Relaxed structures: WSnO4

Shear strain was applied to WSnO4 between [010] and [001]. The strain is the decrease of the right angle between them, in hundredths of a radian. Only the atoms relaxed in the strained cells.

WSnO4 (Pnna), +1.2% shear strain between [010] and [001], relaxed in HSE06 (VASP):
{"group": "P2/c", "cell": {"a": 5.028, "b": 5.636, "c": 12.708, "beta": 112.62}, "sites": [["O", "4g", 0.0035, 0.0965, 0.6051], ["O", "4g", 0.2108, 0.402, 0.1052], ["O", "4g", 0.2931, 0.3691, 0.7956], ["O", "4g", 0.2958, 0.131, 0.2954], ["Sn", "4g", 0.2106, 0.2505, 0.4983], ["W", "2e", 0, 0.1618, 0.75], ["W", "2f", 0.5, 0.3389, 0.25]]}

WSnO4 (Pnna), +1.2% shear strain between [010] and [001], relaxed in PBEsol (VASP):
{"group": "P2/c", "cell": {"a": 4.981, "b": 5.579, "c": 12.703, "beta": 112.4}, "sites": [["O", "4g", 0.0071, 0.0927, 0.6039], ["O", "4g", 0.2051, 0.4058, 0.104], ["O", "4g", 0.2939, 0.1362, 0.2972], ["O", "4g", 0.2985, 0.3639, 0.7976], ["Sn", "4g", 0.2195, 0.2507, 0.4984], ["W", "2e", 0, 0.1479, 0.75], ["W", "2f", 0.5, 0.3529, 0.25]]}

WSnO4 (Pnna), +1.2% shear strain between [010] and [001], relaxed in r2SCAN (VASP):
{"group": "P2/c", "cell": {"a": 5.013, "b": 5.615, "c": 12.732, "beta": 112.5}, "sites": [["O", "4g", 0.0062, 0.0957, 0.6044], ["O", "4g", 0.2066, 0.4028, 0.1045], ["O", "4g", 0.295, 0.1318, 0.2965], ["O", "4g", 0.296, 0.3683, 0.7968], ["Sn", "4g", 0.2141, 0.2506, 0.4984], ["W", "2e", 0, 0.157, 0.75], ["W", "2f", 0.5, 0.3438, 0.25]]}

WSnO4 (Pnna), +2.4% shear strain between [010] and [001], relaxed in HSE06 (VASP):
{"group": "P2/c", "cell": {"a": 5.028, "b": 5.636, "c": 12.653, "beta": 112.03}, "sites": [["O", "4g", 0.0053, 0.0959, 0.605], ["O", "4g", 0.2129, 0.4011, 0.1053], ["O", "4g", 0.2921, 0.3693, 0.7957], ["O", "4g", 0.2947, 0.1308, 0.2954], ["Sn", "4g", 0.209, 0.251, 0.4967], ["W", "2e", 0, 0.1622, 0.75], ["W", "2f", 0.5, 0.3391, 0.25]]}

WSnO4 (Pnna), +2.4% shear strain between [010] and [001], relaxed in PBEsol (VASP):
{"group": "P2/c", "cell": {"a": 4.982, "b": 5.579, "c": 12.648, "beta": 111.81}, "sites": [["O", "4g", 0.0092, 0.092, 0.6039], ["O", "4g", 0.2073, 0.4051, 0.104], ["O", "4g", 0.2927, 0.1361, 0.297], ["O", "4g", 0.2975, 0.3642, 0.7977], ["Sn", "4g", 0.2179, 0.2515, 0.4968], ["W", "2e", 0, 0.1484, 0.75], ["W", "2f", 0.5, 0.3533, 0.25]]}

WSnO4 (Pnna), +2.4% shear strain between [010] and [001], relaxed in r2SCAN (VASP):
{"group": "P2/c", "cell": {"a": 5.013, "b": 5.615, "c": 12.677, "beta": 111.91}, "sites": [["O", "4g", 0.0081, 0.0949, 0.6043], ["O", "4g", 0.2086, 0.4021, 0.1046], ["O", "4g", 0.2939, 0.1317, 0.2964], ["O", "4g", 0.295, 0.3685, 0.7969], ["Sn", "4g", 0.2126, 0.2512, 0.4969], ["W", "2e", 0, 0.1575, 0.75], ["W", "2f", 0.5, 0.3441, 0.25]]}

WSnO4 (Pnna), +3.6% shear strain between [010] and [001], relaxed in HSE06 (VASP):
{"group": "P2/c", "cell": {"a": 5.029, "b": 5.636, "c": 12.598, "beta": 111.45}, "sites": [["O", "4g", 0.0071, 0.0951, 0.6049], ["O", "4g", 0.215, 0.4003, 0.1054], ["O", "4g", 0.291, 0.3697, 0.7958], ["O", "4g", 0.2936, 0.1305, 0.2953], ["Sn", "4g", 0.2072, 0.2516, 0.4951], ["W", "2e", 0, 0.1628, 0.75], ["W", "2f", 0.5, 0.3392, 0.25]]}

WSnO4 (Pnna), +3.6% shear strain between [010] and [001], relaxed in PBEsol (VASP):
{"group": "P2/c", "cell": {"a": 4.982, "b": 5.579, "c": 12.594, "beta": 111.23}, "sites": [["O", "4g", 0.0114, 0.0913, 0.6038], ["O", "4g", 0.2096, 0.4044, 0.1041], ["O", "4g", 0.2915, 0.1359, 0.2969], ["O", "4g", 0.2964, 0.3645, 0.7979], ["Sn", "4g", 0.2163, 0.2523, 0.4952], ["W", "2e", 0, 0.1491, 0.75], ["W", "2f", 0.5, 0.3534, 0.25]]}

WSnO4 (Pnna), +3.6% shear strain between [010] and [001], relaxed in r2SCAN (VASP):
{"group": "P2/c", "cell": {"a": 5.013, "b": 5.615, "c": 12.622, "beta": 111.32}, "sites": [["O", "4g", 0.0102, 0.0938, 0.6043], ["O", "4g", 0.2105, 0.4017, 0.1047], ["O", "4g", 0.2927, 0.1324, 0.2963], ["O", "4g", 0.2941, 0.3679, 0.7971], ["Sn", "4g", 0.2111, 0.2518, 0.4954], ["W", "2e", 0, 0.1573, 0.75], ["W", "2f", 0.5, 0.345, 0.25]]}
